Relaxed structures: Rh2NiInB

One point defect at a time was put into Rh2NiInB: In-on-Rh antisite; In vacancy. The perfect cell has 30 atoms. Its lattice was held, and the atoms relaxed.

Rh2NiInB (P4/mmm), relaxed in r2SCAN+rVV10:
{"group": "P4/mmm", "cell": {"a": 4.097, "c": 3.873}, "sites": [["B", "1b", 0, 0, 0.5], ["In", "1c", 0.5, 0.5, 0], ["Ni", "1a", 0, 0, 0], ["Rh", "2e", 0, 0.5, 0.5]]}

A neutral In-on-Rh antisite in Rh2NiInB (P4/mmm), 30-atom cell, relaxed in r2SCAN:
{"group": "C2/m", "cell": {"a": 11.312, "b": 8.217, "c": 8.793, "beta": 105.56}, "sites": [["B", "4g", 0, 0.2365, 0], ["B", "8j", 0.1668, 0.2505, 0.6668], ["In", "2b", 0, 0.5, 0], ["In", "4i", 0.0854, 0, 0.3339], ["In", "4i", 0.0925, 0.5, 0.3575], ["In", "4i", 0.2362, 0, 0.9948], ["Ni", "4f", 0.25, 0.25, 0.5], ["Ni", "8j", 0.0852, 0.2466, 0.8358], ["Rh", "2a", 0, 0, 0], ["Rh", "4h", 0, 0.2492, 0.5], ["Rh", "4i", 0.1641, 0.5, 0.6822], ["Rh", "4i", 0.1649, 0, 0.6608], ["Rh", "8j", 0.1636, 0.2609, 0.1669]]}

A neutral In-on-Rh antisite in Rh2NiInB (P4/mmm), 30-atom cell, relaxed in PBEsol:
{"group": "C2/m", "cell": {"a": 11.27, "b": 8.177, "c": 8.766, "beta": 105.69}, "sites": [["B", "4g", 0, 0.2372, 0], ["B", "8j", 0.1668, 0.2506, 0.6667], ["In", "2b", 0, 0.5, 0], ["In", "4i", 0.0858, 0, 0.334], ["In", "4i", 0.0926, 0.5, 0.3569], ["In", "4i", 0.2364, 0, 0.9946], ["Ni", "4f", 0.25, 0.25, 0.5], ["Ni", "8j", 0.0836, 0.2458, 0.8341], ["Rh", "2a", 0, 0, 0], ["Rh", "4h", 0, 0.2491, 0.5], ["Rh", "4i", 0.1637, 0.5, 0.6821], ["Rh", "4i", 0.165, 0, 0.6612], ["Rh", "8j", 0.1643, 0.26, 0.1663]]}

A neutral In-on-Rh antisite in Rh2NiInB (P4/mmm), 30-atom cell, relaxed in r2SCAN+rVV10:
{"group": "C2/m", "cell": {"a": 11.275, "b": 8.193, "c": 8.763, "beta": 105.52}, "sites": [["B", "4g", 0, 0.2366, 0], ["B", "8j", 0.1668, 0.2504, 0.6668], ["In", "2b", 0, 0.5, 0], ["In", "4i", 0.0853, 0, 0.3338], ["In", "4i", 0.0921, 0.5, 0.3569], ["In", "4i", 0.2365, 0, 0.9951], ["Ni", "4f", 0.25, 0.25, 0.5], ["Ni", "8j", 0.0856, 0.2477, 0.8362], ["Rh", "2a", 0, 0, 0], ["Rh", "4h", 0, 0.2491, 0.5], ["Rh", "4i", 0.1646, 0.5, 0.6814], ["Rh", "4i", 0.1648, 0, 0.6613], ["Rh", "8j", 0.1636, 0.2607, 0.1672]]}

A neutral In vacancy in Rh2NiInB (P4/mmm), 30-atom cell, relaxed in r2SCAN:
{"group": "C2/m", "cell": {"a": 11.312, "b": 8.217, "c": 8.793, "beta": 105.56}, "sites": [["B", "4e", 0.25, 0.25, 0], ["B", "8j", 0.0826, 0.2517, 0.3308], ["In", "2a", 0, 0, 0], ["In", "4i", 0.1651, 0.5, 0.6679], ["In", "4i", 0.1684, 0, 0.6703], ["Ni", "4h", 0, 0.2454, 0.5], ["Ni", "8j", 0.1663, 0.2527, 0.1659], ["Rh", "4f", 0.25, 0.25, 0.5], ["Rh", "4i", 0.0832, 0.5, 0.3382], ["Rh", "4i", 0.0854, 0, 0.3344], ["Rh", "4i", 0.2485, 0, 0.0041], ["Rh", "8j", 0.0841, 0.2479, 0.8318]]}

A neutral In vacancy in Rh2NiInB (P4/mmm), 30-atom cell, relaxed in PBEsol:
{"group": "C2/m", "cell": {"a": 11.27, "b": 8.177, "c": 8.766, "beta": 105.69}, "sites": [["B", "4e", 0.25, 0.25, 0], ["B", "8j", 0.0827, 0.2515, 0.331], ["In", "2a", 0, 0, 0], ["In", "4i", 0.165, 0.5, 0.6676], ["In", "4i", 0.1679, 0, 0.6704], ["Ni", "4h", 0, 0.2469, 0.5], ["Ni", "8j", 0.1663, 0.2525, 0.1657], ["Rh", "4f", 0.25, 0.25, 0.5], ["Rh", "4i", 0.0835, 0.5, 0.3362], ["Rh", "4i", 0.0852, 0, 0.3345], ["Rh", "4i", 0.2494, 0, 0.0033], ["Rh", "8j", 0.0836, 0.2488, 0.8329]]}

A neutral In vacancy in Rh2NiInB (P4/mmm), 30-atom cell, relaxed in r2SCAN+rVV10:
{"group": "C2/m", "cell": {"a": 11.275, "b": 8.193, "c": 8.763, "beta": 105.52}, "sites": [["B", "4e", 0.25, 0.25, 0], ["B", "8j", 0.0826, 0.2517, 0.3308], ["In", "2a", 0, 0, 0], ["In", "4i", 0.165, 0.5, 0.6676], ["In", "4i", 0.168, 0, 0.6704], ["Ni", "4h", 0, 0.2459, 0.5], ["Ni", "8j", 0.1664, 0.2527, 0.1659], ["Rh", "4f", 0.25, 0.25, 0.5], ["Rh", "4i", 0.0834, 0.5, 0.3371], ["Rh", "4i", 0.0854, 0, 0.3344], ["Rh", "4i", 0.2491, 0, 0.0037], ["Rh", "8j", 0.0838, 0.2484, 0.8325]]}
